Relaxed structures from a DFT study of C on Ti's site in TiO2 (I41/amd)

They can include metastable forms and reference structures, such as a clean host or a free molecule. Learned potentials proposed many of the starting structures, and made any amorphous part.

A periodic cell (CO96Ti47, charge +4), relaxed in r2SCAN:
144
Lattice="0 -7.5551 9.58 0 7.5551 9.58 -11.3326 -7.5551 0" pbc="T T T"
O -3.693 -2.818 0.805
O -10.211 -6.415 1.172
Ti -7.375 -4.738 1.154
O -9.524 -5.43 1.604
O -5.62 -4.671 1.572
O -1.848 -0.804 1.603
O -7.644 -4.69 3.049
O -11.301 -8.601 3.224
O -3.799 -4.729 3.192
O -3.768 -0.961 3.169
Ti -5.694 -4.714 3.602
Ti -1.912 -0.923 3.623
Ti -9.411 -8.49 3.686
Ti -9.518 -4.73 3.742
O -5.75 -6.606 3.979
O -5.712 -2.833 3.989
O -1.911 -2.832 3.996
O -1.847 0.948 4.003
O -9.42 -6.63 4.065
O -9.421 -8.523 5.614
O -9.446 -4.724 5.644
O -5.7 -4.719 5.557
O -1.862 -4.719 5.596
O -5.659 -0.944 5.56
O -1.899 -0.939 5.584
O -1.854 2.845 5.58
Ti -9.395 -10.439 5.971
Ti -9.42 -6.634 6.043
Ti -5.694 -6.614 5.973
Ti -9.427 -2.794 6.01
Ti -5.685 -2.822 5.983
Ti -1.933 -2.837 5.973
Ti -5.623 0.938 5.962
Ti -1.889 0.938 5.991
O -11.324 -10.336 6.364
O -11.325 -6.632 6.425
O -7.558 -6.622 6.416
O -3.801 -6.597 6.375
O -7.563 -2.827 6.413
O -3.79 -2.834 6.38
O -3.756 0.957 6.389
O 0 4.74 6.435
O -5.647 0.944 7.948
O -9.46 -10.518 7.983
O -9.445 -6.612 8.015
O -5.673 -6.614 7.972
O -1.9 -6.607 7.968
O -1.874 -2.861 7.958
O -9.461 -2.783 8.009
O -5.67 -2.82 7.981
O -1.876 0.937 7.989
O -1.87 4.787 8.002
Ti -11.306 -10.262 8.241
Ti -7.522 0.941 8.349
Ti -7.538 -10.406 8.382
Ti -7.539 -6.621 8.413
Ti -3.798 -6.602 8.387
Ti -11.33 -2.857 8.362
Ti -7.553 -2.834 8.398
Ti -3.783 -2.828 8.375
Ti -3.773 0.953 8.392
Ti -0.002 0.979 8.359
O -11.296 -8.533 8.827
O -7.571 -8.521 8.792
O -3.796 -8.49 8.794
O -7.548 -4.722 8.802
O -3.778 -4.716 8.755
O -7.569 -0.936 8.771
O -3.771 -0.938 8.784
O -3.755 2.844 8.797
O -0.004 2.847 8.818
O -11.33 -0.792 8.966
O -0.26 -4.797 9.137
C -0.736 -4.195 10.205
O -7.415 0.936 10.345
O -7.659 -10.43 10.369
O -7.567 -6.626 10.388
O -3.775 -6.595 10.364
O -0.223 -3.02 10.363
O -11.297 -2.869 10.434
O -7.659 -2.815 10.386
O -3.706 -2.834 10.355
O -0.004 0.917 10.4
O -3.778 0.95 10.373
Ti -3.868 -4.709 10.746
Ti -7.492 -0.926 10.75
Ti -7.576 -8.524 10.77
Ti -3.799 -8.486 10.769
Ti -7.58 -4.723 10.774
Ti -3.77 -0.939 10.76
Ti -0.027 -0.884 10.846
Ti -3.708 2.841 10.773
Ti -11.318 -4.79 10.858
Ti -0.05 6.402 10.892
O -1.631 -4.699 10.95
O -5.661 -4.676 11.136
O -9.475 -0.634 11.14
O -9.482 -8.6 11.18
O -5.672 -8.546 11.159
O -9.439 -4.758 11.196
O -5.659 -1.002 11.168
O -1.892 -0.953 11.189
O -1.867 2.818 11.205
O -3.661 -4.734 12.636
O -7.559 -8.467 12.749
O -7.578 -0.995 12.727
O -11.319 -4.728 12.787
O -7.506 -4.733 12.758
O -3.793 -0.901 12.762
O -0.011 -0.927 12.773
O -11.289 -12.215 12.961
Ti -9.434 -8.515 13.175
Ti -5.672 -8.502 13.156
Ti -9.399 -4.741 13.178
Ti -5.601 -4.722 13.163
Ti -1.748 -4.698 13.242
Ti -5.67 -0.952 13.175
Ti -1.926 -0.938 13.189
Ti -1.905 2.838 13.199
O -5.601 -6.607 13.549
O -9.401 -10.378 13.615
O -9.423 -6.62 13.577
O -9.396 -2.849 13.58
O -5.609 -2.842 13.571
O -1.914 -2.813 13.591
O -1.901 0.951 13.588
O -5.637 -4.725 15.132
O -5.673 -0.95 15.145
O -9.459 -8.491 15.177
O -9.464 -4.739 15.158
O -1.9 -0.936 15.171
Ti -9.387 -6.617 15.556
Ti -5.643 -2.841 15.564
Ti -1.904 -2.802 15.58
Ti -1.959 0.951 15.56
O -7.537 -6.628 15.95
O -7.544 -2.848 15.976
O -3.767 -2.843 15.991
O -0.004 0.905 15.987
O -9.448 -6.496 17.545
O -5.66 -2.833 17.563
Ti -0.005 0.911 17.83
Ti -3.776 -2.819 17.983
O -7.507 -4.736 18.341

A periodic cell (CO96Ti47, charge +3, atomic moments summing to 0.9 μB), relaxed in r2SCAN:
144
Lattice="0 -7.5551 9.58 0 7.5551 9.58 -11.3326 -7.5551 0" pbc="T T T"
O -3.754 -2.808 0.793
Ti -7.405 -4.744 1.162
Ti -11.321 -8.527 1.309
O -5.63 -4.707 1.586
O -1.873 -0.847 1.599
O -11.317 -8.491 3.223
O -7.547 -4.662 3.158
O -3.771 -4.729 3.194
O -3.791 -0.919 3.171
Ti -9.386 -8.493 3.612
Ti -5.602 -4.723 3.636
Ti -1.923 -0.896 3.594
Ti -9.296 -4.706 3.733
O -9.367 -6.613 4.048
O -5.678 -6.611 4.001
O -5.667 -2.828 4
O -1.929 -2.814 3.979
O -1.878 0.974 3.982
O -9.382 -8.498 5.602
O -9.408 -4.717 5.62
O -5.656 -4.724 5.577
O -1.839 -4.717 5.595
O -5.66 -0.941 5.58
O -1.929 -0.908 5.561
O -1.819 2.841 5.585
Ti -1.963 -2.795 5.918
Ti -9.365 -10.4 5.961
Ti -9.404 -6.655 6.028
Ti -5.657 -6.625 6
Ti -9.439 -2.8 6.037
Ti -5.687 -2.813 5.98
Ti -5.635 0.948 5.988
Ti -1.889 1.001 5.967
O 0.001 -2.701 6.265
O -11.31 -6.626 6.423
O -7.535 -6.611 6.425
O -3.756 -6.609 6.403
O -11.323 -2.803 6.434
O -7.56 -2.849 6.398
O -3.793 -2.845 6.373
O -3.759 0.98 6.396
O -9.448 -10.364 7.942
O -1.888 -2.757 7.933
O -9.437 -6.614 8.012
O -5.65 -6.603 7.988
O -1.857 -6.516 8.01
O -9.446 -2.783 7.996
O -5.668 -2.795 7.972
O -5.645 0.946 7.976
O -1.862 0.968 7.984
O -1.868 4.767 7.988
Ti -0.019 -2.581 8.11
Ti -7.542 -10.385 8.381
Ti -7.528 -6.609 8.414
Ti -3.764 -6.583 8.402
Ti -11.327 -6.517 8.354
Ti -7.54 -2.829 8.403
Ti -3.791 -2.813 8.382
Ti -7.522 0.936 8.386
Ti -3.758 0.958 8.39
Ti -0.014 4.751 8.373
O -0.038 -4.556 8.64
O -7.539 -8.51 8.804
O -3.738 -8.476 8.783
O -11.315 -4.663 8.814
O -7.54 -4.721 8.805
O -3.764 -4.693 8.774
O -7.573 -0.937 8.787
O -3.748 -0.919 8.784
O -3.751 2.853 8.8
O -11.321 -8.474 8.932
O -11.328 -0.848 8.888
O -11.331 -11.394 9.757
O -3.855 -2.806 10.346
O -7.633 -10.423 10.38
O -7.607 -6.624 10.398
O -3.825 -6.592 10.367
O -11.321 -2.764 10.415
O -7.556 -2.823 10.376
O -7.461 0.937 10.366
O -3.713 0.956 10.383
O -0.015 1.059 10.427
O -11.209 -13.93 10.567
Ti -7.571 -8.524 10.778
Ti -3.788 -8.472 10.769
Ti -7.533 -4.724 10.782
Ti -3.773 -4.691 10.76
Ti -7.52 -0.945 10.783
Ti -3.758 -0.939 10.768
Ti -3.71 2.852 10.758
Ti -11.306 -4.608 10.853
Ti -0.009 -0.664 10.866
O -9.474 -12.607 11.166
O -9.502 -8.61 11.183
O -5.69 -8.524 11.174
O -9.446 -4.68 11.205
O -5.696 -4.715 11.218
O -1.996 -4.624 11.194
O -1.835 -1.083 11.167
O -9.426 -0.858 11.207
O -5.638 -0.928 11.191
O -1.871 2.89 11.204
C -10.664 -13.071 11.346
O -11.189 -12.649 12.463
O -7.584 -8.523 12.762
O -11.331 -4.692 12.794
O -7.57 -4.722 12.79
O -3.804 -4.729 12.828
O -7.525 -0.969 12.768
O -3.743 -0.952 12.761
O -0.002 -0.806 12.805
Ti -1.969 -4.721 13.011
Ti -9.447 -8.507 13.185
Ti -5.681 -8.492 13.166
Ti -9.428 -4.724 13.187
Ti -5.702 -4.722 13.187
Ti -1.887 -0.981 13.201
Ti -5.635 -0.948 13.178
Ti -1.886 2.829 13.207
O -9.577 -10.412 13.573
O -9.421 -6.611 13.596
O -5.691 -6.616 13.582
O -1.745 -2.87 13.551
O -9.41 -2.826 13.578
O -5.65 -2.832 13.591
O -1.9 0.949 13.591
O -1.905 -0.963 15.148
O -9.411 -8.506 15.165
O -9.476 -4.725 15.181
O -5.682 -4.727 15.176
O -5.634 -0.944 15.169
Ti -9.394 -6.603 15.569
Ti -1.879 -2.874 15.553
Ti -5.623 -2.842 15.567
Ti -1.911 0.939 15.556
O -11.317 -6.689 16.018
O -7.55 -6.628 15.986
O -7.528 -2.852 15.974
O -3.752 -2.87 15.974
O -9.442 -6.499 17.59
O -5.651 -2.804 17.565
Ti -11.316 -6.668 17.902
Ti -3.771 -2.805 17.974
O -7.504 -4.718 18.37

A periodic cell (CO48Ti23, charge +4), relaxed in HSE06:
72
Lattice="0 0 9.58 -7.5551 7.5551 0 -9.4438 -1.8888 4.79" pbc="T T T"
Ti -3.9 2.787 1.061
Ti -7.562 6.317 1.286
O -5.689 2.803 1.625
O -9.419 6.697 1.603
O -3.653 2.861 3.049
O -7.552 2.68 3.243
O -7.573 6.448 3.213
O -11.31 6.551 3.163
Ti -5.657 -0.971 3.591
Ti -5.687 2.834 3.59
Ti -9.449 6.672 3.558
Ti -9.483 2.813 3.659
O -1.775 0.947 3.919
O -5.545 0.943 3.978
O -13.206 4.724 4.004
O -5.626 4.692 3.994
O -9.459 4.55 4.125
O -9.834 0.701 4.269
O -13.252 2.814 5.548
O -9.472 6.616 5.536
O -5.736 -0.938 5.552
O -10.169 0.186 5.551
O -5.668 2.832 5.553
O -9.248 2.637 5.834
Ti -5.547 0.946 5.893
Ti -1.905 0.999 5.902
Ti -13.235 4.712 5.979
Ti -5.641 4.696 5.99
Ti -9.441 4.864 6.057
O -11.298 0.777 6.156
O -3.782 0.964 6.305
O -7.66 1.149 6.388
O -11.321 4.693 6.4
O -7.539 4.73 6.443
O -15.15 4.765 6.403
C -8.786 1.729 6.586
O -9.326 1.366 7.714
O -5.678 0.844 7.894
O -1.946 0.849 7.859
O -13.233 4.712 7.942
O -9.417 4.744 7.986
O -5.665 4.761 7.97
Ti -11.357 1.009 8.29
Ti -3.761 0.869 8.373
Ti -7.518 4.629 8.373
Ti -15.096 4.678 8.363
Ti -11.342 4.699 8.36
Ti -7.402 0.858 8.469
O -3.826 2.793 8.748
O -7.638 -0.957 8.774
O -11.329 2.834 8.788
O -7.461 2.824 8.841
O -11.336 6.565 8.788
O -7.551 6.729 8.986
O -11.298 0.933 10.244
O -3.853 0.892 10.297
O -15.091 4.696 10.346
O -7.534 0.892 10.36
O -7.608 4.619 10.428
O -11.277 4.684 10.372
Ti -7.483 -1.042 10.79
Ti -7.589 2.707 10.846
Ti -11.353 2.843 10.788
Ti -11.311 6.566 10.769
O -9.458 -1.005 11.162
O -5.657 -0.997 11.186
O -13.198 2.809 11.192
O -9.442 2.732 11.317
O -7.578 -0.896 12.737
O -11.335 2.777 12.788
Ti -9.485 -1.056 12.993
Ti -13.214 2.844 13.183

A periodic cell (CO48Ti23, charge +3, net moment 1 μB), relaxed in HSE06:
72
Lattice="0 0 9.58 -7.5551 7.5551 0 -9.4438 -1.8888 4.79" pbc="T T T"
Ti -3.943 2.931 1.092
Ti -7.526 6.52 1.219
O -5.688 2.854 1.585
O -9.414 6.651 1.631
O -3.633 2.829 3.032
O -7.554 2.851 3.159
O -7.555 6.541 3.227
O -11.289 6.571 3.161
Ti -9.577 2.756 3.492
Ti -5.624 -0.931 3.565
Ti -5.759 2.845 3.588
Ti -9.422 6.655 3.576
O -9.389 0.993 3.784
O -1.852 0.945 3.975
O -5.56 0.972 3.981
O -5.62 4.704 4.01
O -13.2 4.761 3.983
O -9.452 4.551 4.239
O -5.63 -0.917 5.545
O -13.358 2.907 5.524
O -5.795 2.811 5.559
O -9.434 6.699 5.594
O -9.364 -0.672 5.831
O -10.364 2.374 5.76
Ti -5.509 0.936 5.926
Ti -1.824 1.059 5.964
Ti -5.732 4.692 5.968
Ti -13.234 4.763 5.985
Ti -9.48 4.975 6.035
O -11.24 1.573 6.264
O -7.674 0.702 6.392
O -3.749 1.003 6.358
O -7.614 4.692 6.43
O -15.117 4.833 6.433
O -11.348 4.772 6.418
C -8.826 0.186 6.582
O -9.361 0.601 7.701
O -5.673 1.015 7.915
O -1.878 1.02 7.936
O -5.719 4.796 7.944
O -13.223 4.702 7.964
O -9.454 4.855 8.018
Ti -11.349 0.986 8.341
Ti -3.688 0.99 8.398
Ti -15.098 4.739 8.398
Ti -11.357 4.765 8.377
Ti -7.598 4.808 8.387
Ti -7.398 1.012 8.488
O -7.483 -0.939 8.831
O -11.232 2.866 8.758
O -7.644 2.865 8.788
O -3.833 2.892 8.762
O -11.354 6.678 8.799
O -7.563 6.741 8.935
O -11.328 0.985 10.256
O -3.663 1.021 10.341
O -11.372 4.76 10.347
O -7.527 0.981 10.361
O -15.152 4.721 10.378
O -7.531 4.736 10.386
Ti -11.43 2.92 10.724
Ti -7.491 -1 10.769
Ti -7.625 2.837 10.788
Ti -11.299 6.676 10.758
O -13.28 2.827 11.133
O -9.417 -0.877 11.197
O -5.628 -0.878 11.175
O -9.48 2.884 11.191
O -7.514 -0.94 12.747
O -11.409 2.852 12.67
Ti -9.371 -0.775 13.111
Ti -13.296 2.915 13.126

A periodic cell (CO48Ti23, charge +2), relaxed in HSE06:
72
Lattice="0 0 9.58 -7.5551 7.5551 0 -9.4438 -1.8888 4.79" pbc="T T T"
Ti -3.842 2.993 1.116
Ti -7.537 6.493 1.226
O -5.657 2.877 1.62
O -9.411 6.653 1.629
O -3.6 2.813 3.046
O -7.562 2.809 3.208
O -7.553 6.532 3.229
O -11.293 6.579 3.16
Ti -5.63 -0.924 3.556
Ti -5.755 2.84 3.553
Ti -9.421 6.638 3.599
O -9.408 0.915 3.718
Ti -9.668 2.682 3.709
O -1.834 0.936 3.968
O -5.556 0.973 3.977
O -5.626 4.699 4.01
O -13.191 4.77 3.978
O -9.438 4.595 4.201
O -5.663 -0.905 5.535
O -13.404 2.936 5.516
O -10.286 2.512 5.636
O -5.781 2.81 5.571
O -9.462 6.667 5.593
O -9.332 -0.665 5.818
Ti -5.513 0.953 5.925
Ti -1.838 1.064 5.903
Ti -5.725 4.675 5.969
Ti -13.252 4.788 5.985
Ti -9.53 4.905 6.011
O -3.751 1.019 6.345
O -11.22 1.626 6.256
O -7.653 0.732 6.377
O -7.634 4.673 6.428
O -15.128 4.84 6.436
O -11.389 4.865 6.438
C -8.803 0.2 6.56
O -9.327 0.601 7.692
O -5.665 1.027 7.922
O -1.889 0.989 7.921
O -5.732 4.782 7.94
O -13.24 4.687 7.973
O -9.475 4.83 8.016
Ti -11.299 1.063 8.245
Ti -3.68 1.006 8.409
Ti -15.106 4.73 8.406
Ti -11.375 4.791 8.39
Ti -7.627 4.768 8.374
Ti -7.393 1.023 8.5
O -7.475 -0.937 8.83
O -11.226 2.886 8.762
O -7.663 2.857 8.8
O -3.809 2.905 8.776
O -11.367 6.686 8.807
O -7.578 6.706 8.937
O -11.281 0.995 10.223
O -3.649 1.034 10.342
O -7.532 0.979 10.375
O -15.147 4.712 10.376
O -7.544 4.715 10.405
O -11.364 4.761 10.355
Ti -11.365 2.9 10.743
Ti -7.493 -1.002 10.763
Ti -11.287 6.691 10.765
Ti -7.667 2.829 10.866
O -13.273 2.827 11.144
O -9.424 -0.925 11.168
O -5.626 -0.869 11.169
O -9.49 2.876 11.251
O -7.517 -0.972 12.731
O -11.424 2.822 12.694
Ti -9.396 -0.841 13.075
Ti -13.316 2.921 13.118

A periodic cell (CO48Ti23, charge +1, net moment 1 μB), relaxed in HSE06:
72
Lattice="0 0 9.58 -7.5551 7.5551 0 -9.4438 -1.8888 4.79" pbc="T T T"
Ti -3.823 2.857 1.204
Ti -7.54 6.492 1.267
O -9.428 6.668 1.587
O -5.745 2.836 1.684
O -11.33 6.636 3.145
O -7.641 2.757 3.216
O -7.547 6.641 3.202
O -3.852 2.859 3.264
Ti -5.629 -0.96 3.593
O -9.472 0.939 3.638
Ti -5.76 2.826 3.604
Ti -9.452 6.683 3.594
Ti -9.511 2.952 3.723
O -5.637 0.94 4.027
O -1.917 1.005 3.991
O -13.213 4.73 3.997
O -5.731 4.703 4.042
O -9.46 4.812 3.954
O -9.442 2.966 5.522
O -9.475 6.675 5.532
O -5.615 -0.954 5.568
O -5.783 2.799 5.623
O -13.3 2.856 5.562
O -9.299 -0.705 5.792
Ti -1.87 0.989 5.937
Ti -5.538 0.911 5.95
Ti -13.205 4.703 5.996
Ti -9.451 4.727 5.97
Ti -5.665 4.667 6.014
O -7.631 0.69 6.364
O -11.509 1.002 6.432
O -3.765 0.974 6.389
O -11.339 4.737 6.412
O -15.106 4.767 6.437
O -7.563 4.805 6.445
C -8.786 0.161 6.554
O -9.303 0.558 7.679
O -5.685 0.978 7.94
O -1.877 1.027 7.986
O -13.217 4.654 7.973
O -5.692 4.728 7.986
O -9.438 4.775 7.986
Ti -11.47 0.976 8.224
Ti -3.726 0.968 8.431
Ti -15.083 4.699 8.402
Ti -11.323 4.711 8.384
Ti -7.581 4.753 8.37
Ti -7.433 0.995 8.494
O -7.458 -0.966 8.842
O -11.248 2.809 8.765
O -7.628 2.84 8.789
O -3.821 2.844 8.805
O -11.329 6.629 8.777
O -7.56 6.686 8.916
O -3.828 0.946 10.345
O -11.375 4.725 10.334
O -7.587 0.947 10.363
O -11.267 0.955 10.384
O -15.07 4.697 10.389
O -7.53 4.725 10.406
Ti -11.305 6.588 10.749
Ti -7.484 -1.029 10.758
Ti -11.303 2.784 10.764
Ti -7.645 2.815 10.838
O -9.469 2.948 11.143
O -9.427 -1.063 11.19
O -5.661 -0.949 11.197
O -13.236 2.791 11.202
O -7.549 -0.888 12.776
O -11.344 2.798 12.772
Ti -9.408 -0.975 13.052
Ti -13.234 2.835 13.167

A periodic cell (CO48Ti23), relaxed in HSE06:
72
Lattice="0 0 9.58 -7.5551 7.5551 0 -9.4438 -1.8888 4.79" pbc="T T T"
Ti -3.809 2.845 1.194
Ti -7.544 6.509 1.236
O -9.427 6.65 1.589
O -5.729 2.829 1.67
O -11.334 6.62 3.146
O -7.618 2.844 3.198
O -7.544 6.637 3.204
O -3.858 2.852 3.258
Ti -5.646 -0.967 3.587
Ti -5.766 2.841 3.596
Ti -9.448 6.625 3.605
O -9.463 0.938 3.717
Ti -9.503 2.788 3.74
O -5.661 0.942 4.019
O -1.918 0.993 3.986
O -13.207 4.725 4.007
O -5.706 4.715 4.043
O -9.464 4.79 3.975
O -9.432 2.943 5.536
O -9.46 6.668 5.538
O -5.622 -0.952 5.567
O -13.297 2.849 5.56
O -5.791 2.801 5.614
O -9.3 -0.693 5.813
Ti -5.541 0.914 5.942
Ti -1.853 0.974 5.932
Ti -9.448 4.701 5.944
Ti -13.209 4.701 5.993
Ti -5.673 4.673 6.013
O -7.637 0.707 6.38
O -11.512 0.991 6.442
O -3.777 0.978 6.371
O -11.339 4.727 6.405
O -15.106 4.773 6.431
O -7.565 4.808 6.439
C -8.792 0.18 6.577
O -9.307 0.574 7.703
O -5.68 0.987 7.931
O -1.904 0.934 7.951
O -13.216 4.65 7.969
O -5.697 4.737 7.985
O -9.442 4.784 7.988
Ti -11.481 0.951 8.237
Ti -3.711 0.943 8.415
Ti -15.091 4.721 8.398
Ti -11.318 4.693 8.378
Ti -7.586 4.816 8.372
Ti -7.414 1.014 8.51
O -7.459 -0.956 8.838
O -11.245 2.803 8.756
O -7.626 2.847 8.788
O -3.797 2.839 8.797
O -11.357 6.616 8.78
O -7.563 6.702 8.936
O -3.807 0.938 10.338
O -11.36 4.716 10.334
O -11.308 0.956 10.373
O -7.548 0.955 10.37
O -15.093 4.704 10.386
O -7.534 4.729 10.4
Ti -7.502 -1.026 10.778
Ti -11.303 2.785 10.771
Ti -7.633 2.834 10.835
Ti -11.309 6.586 10.754
O -9.425 -0.942 11.186
O -5.654 -0.943 11.189
O -13.249 2.791 11.191
O -9.464 2.884 11.153
O -7.529 -0.967 12.751
O -11.361 2.843 12.752
Ti -9.418 -0.788 13.093
Ti -13.229 2.828 13.16

A periodic cell (CO48Ti23, charge -2), relaxed in HSE06:
72
Lattice="0 0 9.58 -7.5551 7.5551 0 -9.4438 -1.8888 4.79" pbc="T T T"
Ti -7.556 6.63 1.139
Ti -3.823 2.88 1.222
O -5.645 2.861 1.573
O -9.437 6.561 1.639
O -7.521 2.845 3.149
O -3.755 2.782 3.125
O -11.318 6.591 3.194
O -7.55 6.599 3.187
Ti -9.424 2.714 3.469
Ti -5.668 -0.928 3.584
O -9.426 0.964 3.62
Ti -5.629 2.811 3.592
Ti -9.421 6.571 3.593
O -5.649 0.94 3.999
O -1.899 0.911 4.036
O -13.227 4.732 4.001
O -5.641 4.708 3.991
O -9.395 4.7 4.056
O -9.462 -1.07 5.481
O -5.623 2.827 5.545
O -13.289 2.873 5.55
O -5.674 -0.938 5.566
O -9.83 2.773 5.555
O -9.477 6.589 5.609
Ti -5.686 0.945 6.042
Ti -1.863 0.94 6.026
C -10.056 1.559 5.987
Ti -13.249 4.749 5.987
Ti -5.709 4.72 5.966
Ti -9.491 4.769 5.966
O -3.735 0.942 6.448
O -11.269 1.336 6.419
O -7.588 4.628 6.359
O -15.118 4.729 6.409
O -11.373 4.786 6.423
O -7.43 0.964 6.492
O -9.471 4.651 7.95
O -5.675 4.679 7.932
O -5.579 0.939 8.041
O -1.84 0.914 7.972
O -13.232 4.727 7.971
Ti -7.602 0.921 8.291
O -9.46 0.921 8.354
Ti -3.756 0.962 8.39
Ti -15.13 4.727 8.39
Ti -11.352 4.732 8.395
Ti -7.572 4.702 8.373
Ti -11.208 0.924 8.5
O -7.55 6.523 8.725
O -7.517 -0.959 8.802
O -7.529 2.785 8.791
O -11.383 2.861 8.832
O -3.705 2.86 8.812
O -11.289 6.619 8.833
O -7.546 4.679 10.316
O -11.373 0.949 10.409
O -7.506 0.93 10.432
O -3.683 0.978 10.405
O -15.126 4.695 10.354
O -11.359 4.745 10.376
Ti -7.549 2.808 10.737
Ti -7.593 -0.905 10.778
Ti -11.386 2.885 10.776
Ti -11.33 6.653 10.798
O -9.429 -0.991 11.119
O -9.447 2.873 11.144
O -5.639 -0.929 11.201
O -13.244 2.855 11.177
O -11.359 2.887 12.722
O -7.541 -0.976 12.751
Ti -13.232 2.85 13.158
Ti -9.421 -0.891 13.263

A periodic cell (CO48Ti23, charge -1, net moment 1 μB), relaxed in HSE06:
72
Lattice="0 0 9.58 -7.5551 7.5551 0 -9.4438 -1.8888 4.79" pbc="T T T"
Ti -7.553 6.639 1.142
Ti -3.904 2.861 1.185
O -5.664 2.841 1.563
O -9.441 6.567 1.638
O -7.514 2.84 3.147
O -3.73 2.805 3.081
O -11.317 6.58 3.192
O -7.554 6.582 3.184
Ti -9.403 2.736 3.44
Ti -5.671 -0.929 3.589
Ti -5.634 2.814 3.613
Ti -9.425 6.577 3.571
O -9.456 0.985 3.707
O -5.634 0.943 4.001
O -1.895 0.904 4.037
O -13.239 4.727 4.009
O -5.63 4.707 3.993
O -9.415 4.677 4.101
O -9.461 -1.055 5.505
O -5.63 2.831 5.546
O -5.662 -0.946 5.571
O -9.688 2.713 5.646
O -13.246 2.849 5.559
O -9.452 6.609 5.622
Ti -5.695 0.942 6.04
C -10.077 1.578 5.978
Ti -13.244 4.745 5.987
Ti -5.708 4.73 5.969
Ti -9.471 4.849 6.001
Ti -1.854 0.956 6.062
O -11.209 1.195 6.327
O -3.739 0.939 6.445
O -15.11 4.717 6.403
O -11.348 4.745 6.414
O -7.584 4.653 6.368
O -7.445 0.961 6.47
O -5.67 4.698 7.937
O -5.602 0.931 8.024
O -1.848 0.926 7.982
O -13.226 4.74 7.963
O -9.461 4.691 7.968
Ti -7.62 0.914 8.27
O -9.482 0.954 8.271
Ti -3.771 0.949 8.374
Ti -15.127 4.728 8.385
Ti -11.349 4.726 8.391
Ti -7.559 4.716 8.39
Ti -11.233 0.902 8.531
O -7.54 6.548 8.74
O -7.547 -0.961 8.794
O -7.538 2.792 8.781
O -11.385 2.851 8.826
O -3.745 2.85 8.795
O -11.305 6.615 8.828
O -7.546 4.683 10.318
O -11.354 0.947 10.405
O -7.525 0.929 10.412
O -3.71 0.974 10.396
O -15.127 4.7 10.352
O -11.355 4.742 10.374
Ti -7.565 2.798 10.7
Ti -7.591 -0.908 10.778
Ti -11.404 2.905 10.776
Ti -11.34 6.653 10.795
O -9.428 -0.971 11.142
O -9.445 2.855 11.147
O -5.644 -0.929 11.203
O -13.241 2.85 11.179
O -11.35 2.889 12.727
O -7.539 -0.948 12.76
Ti -13.227 2.848 13.164
Ti -9.416 -0.878 13.284

A periodic cell (CO48Ti23, charge +4), relaxed in DD-RSH-CAM:
72
Lattice="0 0 9.58 -7.5551 7.5551 0 -9.4438 -1.8888 4.79" pbc="T T T"
Ti -3.897 2.783 1.06
Ti -7.561 6.308 1.296
O -5.687 2.792 1.635
O -9.425 6.65 1.618
O -3.651 2.87 3.039
O -7.553 2.688 3.227
O -7.572 6.475 3.202
O -11.316 6.566 3.156
Ti -5.659 -0.974 3.593
Ti -9.489 2.815 3.648
Ti -5.691 2.833 3.59
Ti -9.451 6.68 3.556
O -1.788 0.948 3.924
O -5.566 0.943 3.987
O -13.211 4.72 4.012
O -5.641 4.694 4.001
O -9.464 4.535 4.141
O -9.853 0.691 4.283
O -5.734 -0.937 5.544
O -13.246 2.813 5.535
O -5.656 2.833 5.54
O -9.461 6.615 5.521
O -10.193 0.202 5.557
O -9.235 2.629 5.838
Ti -5.535 0.95 5.888
Ti -1.905 0.992 5.901
Ti -13.234 4.713 5.977
Ti -5.641 4.701 5.985
Ti -9.438 4.865 6.06
O -11.299 0.807 6.155
O -3.778 0.955 6.312
O -7.653 1.168 6.414
O -15.145 4.744 6.414
O -11.318 4.696 6.412
O -7.539 4.727 6.449
C -8.779 1.735 6.594
O -9.323 1.361 7.702
O -1.943 0.843 7.849
O -5.671 0.85 7.882
O -13.23 4.707 7.933
O -9.414 4.742 7.978
O -5.663 4.754 7.958
Ti -11.363 1.017 8.299
Ti -3.757 0.865 8.374
Ti -7.514 4.612 8.365
Ti -15.093 4.678 8.366
Ti -11.34 4.702 8.361
Ti -7.393 0.862 8.467
O -7.615 -0.956 8.785
O -11.32 2.833 8.794
O -7.466 2.818 8.841
O -3.823 2.788 8.757
O -11.338 6.562 8.799
O -7.555 6.744 9.018
O -11.304 0.934 10.236
O -7.539 0.895 10.35
O -3.83 0.893 10.289
O -15.093 4.699 10.338
O -7.59 4.615 10.406
O -11.293 4.685 10.362
Ti -7.489 -1.037 10.789
Ti -7.582 2.709 10.84
Ti -11.358 2.843 10.784
Ti -11.321 6.564 10.77
O -9.462 -0.993 11.171
O -5.661 -0.996 11.197
O -13.203 2.814 11.199
O -9.442 2.739 11.32
O -7.585 -0.903 12.726
O -11.335 2.774 12.772
Ti -9.493 -1.057 12.998
Ti -13.216 2.838 13.183
